Relaxed structures: YScSe2O6F2

Biaxial strain was applied to YScSe2O6F2 in the (010) plane. Positive strain is tensile. Indices refer to the conventional cell of the ordered crystal (Pm). The atoms and the rest of the lattice relaxed, so that the only stress is the imposed one.

YScSe2O6F2 (Pm), relaxed in PBEsol (Quantum ESPRESSO):
{"group": "Pm", "cell": {"a": 4.229, "b": 6.831, "c": 6.388, "beta": 96.26}, "sites": [["F", "1a", 0.4475, 0, 0.8353], ["F", "1b", 0.5394, 0.5, 0.1334], ["O", "1a", 0.8817, 0, 0.5203], ["O", "1b", 0.0888, 0.5, 0.4658], ["O", "2c", 0.0603, 0.184, 0.1849], ["O", "2c", 0.9628, 0.3256, 0.8281], ["Sc", "1b", 0.0432, 0.5, 0.1308], ["Se", "1a", 0.1777, 0, 0.3662], ["Se", "1b", 0.8228, 0.5, 0.6448], ["Y", "1a", 0.9527, 0, 0.8774]]}

YScSe2O6F2 (Pm), -0.8% biaxial strain in the (010) plane, relaxed in r2SCAN (VASP):
{"group": "Pm", "cell": {"a": 4.219, "b": 6.861, "c": 6.376, "beta": 94.99}, "sites": [["F", "1a", 0.4477, 0, 0.8341], ["F", "1b", 0.5392, 0.5, 0.1323], ["O", "1a", 0.8929, 0, 0.522], ["O", "1b", 0.0774, 0.5, 0.4652], ["O", "2c", 0.064, 0.1831, 0.1853], ["O", "2c", 0.9597, 0.3262, 0.8274], ["Sc", "1b", 0.0429, 0.5, 0.1318], ["Se", "1a", 0.1856, 0, 0.3625], ["Se", "1b", 0.8153, 0.5, 0.6494], ["Y", "1a", 0.9516, 0, 0.8774]]}

YScSe2O6F2 (Pm), -0.8% biaxial strain in the (010) plane, relaxed in PBEsol (Quantum ESPRESSO):
{"group": "Pm", "cell": {"a": 4.195, "b": 6.848, "c": 6.336, "beta": 96.26}, "sites": [["F", "1a", 0.4429, 0, 0.8289], ["F", "1b", 0.5418, 0.5, 0.1342], ["O", "1a", 0.8771, 0, 0.5197], ["O", "1b", 0.0913, 0.5, 0.4662], ["O", "2c", 0.0653, 0.1839, 0.1858], ["O", "2c", 0.9604, 0.3257, 0.8284], ["Sc", "1b", 0.0454, 0.5, 0.1308], ["Se", "1a", 0.1808, 0, 0.3688], ["Se", "1b", 0.8198, 0.5, 0.6442], ["Y", "1a", 0.9494, 0, 0.8786]]}

YScSe2O6F2 (Pm), +0.8% biaxial strain in the (010) plane, relaxed in r2SCAN (VASP):
{"group": "Pm", "cell": {"a": 4.287, "b": 6.828, "c": 6.478, "beta": 94.99}, "sites": [["F", "1a", 0.4561, 0, 0.8486], ["F", "1b", 0.5346, 0.5, 0.1312], ["O", "1a", 0.9023, 0, 0.5226], ["O", "1b", 0.0739, 0.5, 0.4646], ["O", "2c", 0.0542, 0.1834, 0.1835], ["O", "2c", 0.9639, 0.3261, 0.8262], ["Sc", "1b", 0.0384, 0.5, 0.1319], ["Se", "1a", 0.1795, 0, 0.3572], ["Se", "1b", 0.8215, 0.5, 0.6499], ["Y", "1a", 0.9577, 0, 0.8747]]}

YScSe2O6F2 (Pm), +0.8% biaxial strain in the (010) plane, relaxed in PBEsol (Quantum ESPRESSO):
{"group": "Pm", "cell": {"a": 4.263, "b": 6.815, "c": 6.439, "beta": 96.26}, "sites": [["F", "1a", 0.4521, 0, 0.8418], ["F", "1b", 0.5367, 0.5, 0.1327], ["O", "1a", 0.8867, 0, 0.5208], ["O", "1b", 0.0861, 0.5, 0.4654], ["O", "2c", 0.0558, 0.1842, 0.1839], ["O", "2c", 0.9647, 0.3256, 0.8277], ["Sc", "1b", 0.0411, 0.5, 0.1308], ["Se", "1a", 0.175, 0, 0.3636], ["Se", "1b", 0.8254, 0.5, 0.6453], ["Y", "1a", 0.9559, 0, 0.8762]]}

YScSe2O6F2 (Pm), +1.6% biaxial strain in the (010) plane, relaxed in r2SCAN (VASP):
{"group": "Pm", "cell": {"a": 4.321, "b": 6.811, "c": 6.53, "beta": 94.99}, "sites": [["F", "1a", 0.4602, 0, 0.8547], ["F", "1b", 0.5323, 0.5, 0.1308], ["O", "1a", 0.9072, 0, 0.5229], ["O", "1b", 0.0715, 0.5, 0.4644], ["O", "2c", 0.0503, 0.1836, 0.1826], ["O", "2c", 0.9651, 0.3259, 0.8257], ["Sc", "1b", 0.0365, 0.5, 0.1319], ["Se", "1a", 0.177, 0, 0.3548], ["Se", "1b", 0.8238, 0.5, 0.6501], ["Y", "1a", 0.9608, 0, 0.8737]]}

YScSe2O6F2 (Pm), +1.6% biaxial strain in the (010) plane, relaxed in PBEsol (Quantum ESPRESSO):
{"group": "Pm", "cell": {"a": 4.297, "b": 6.799, "c": 6.49, "beta": 96.26}, "sites": [["F", "1a", 0.4563, 0, 0.848], ["F", "1b", 0.5335, 0.5, 0.1322], ["O", "1a", 0.8921, 0, 0.5213], ["O", "1b", 0.0835, 0.5, 0.4651], ["O", "2c", 0.0516, 0.1844, 0.183], ["O", "2c", 0.9663, 0.3255, 0.8273], ["Sc", "1b", 0.0397, 0.5, 0.1307], ["Se", "1a", 0.1726, 0, 0.3611], ["Se", "1b", 0.8279, 0.5, 0.6457], ["Y", "1a", 0.9589, 0, 0.8753]]}

YScSe2O6F2 (Pm), +1.6% biaxial strain in the (010) plane, other dimensions held, relaxed in r2SCAN (VASP):
{"group": "Pm", "cell": {"a": 4.321, "b": 6.845, "c": 6.53, "beta": 94.99}, "sites": [["F", "1a", 0.4608, 0, 0.8547], ["F", "1b", 0.5318, 0.5, 0.1312], ["O", "1a", 0.9089, 0, 0.5229], ["O", "1b", 0.0701, 0.5, 0.4643], ["O", "2c", 0.05, 0.1832, 0.1822], ["O", "2c", 0.965, 0.3262, 0.8261], ["Sc", "1b", 0.0361, 0.5, 0.1324], ["Se", "1a", 0.1774, 0, 0.3538], ["Se", "1b", 0.8235, 0.5, 0.651], ["Y", "1a", 0.9614, 0, 0.8731]]}

YScSe2O6F2 (Pm), +1.6% biaxial strain in the (010) plane, other dimensions held, relaxed in PBEsol (Quantum ESPRESSO):
{"group": "Pm", "cell": {"a": 4.297, "b": 6.831, "c": 6.49, "beta": 96.26}, "sites": [["F", "1a", 0.4569, 0, 0.848], ["F", "1b", 0.5329, 0.5, 0.1326], ["O", "1a", 0.8936, 0, 0.5213], ["O", "1b", 0.0821, 0.5, 0.4651], ["O", "2c", 0.0514, 0.184, 0.1825], ["O", "2c", 0.9661, 0.3258, 0.8277], ["Sc", "1b", 0.0394, 0.5, 0.1312], ["Se", "1a", 0.173, 0, 0.3601], ["Se", "1b", 0.8276, 0.5, 0.6466], ["Y", "1a", 0.9596, 0, 0.8747]]}
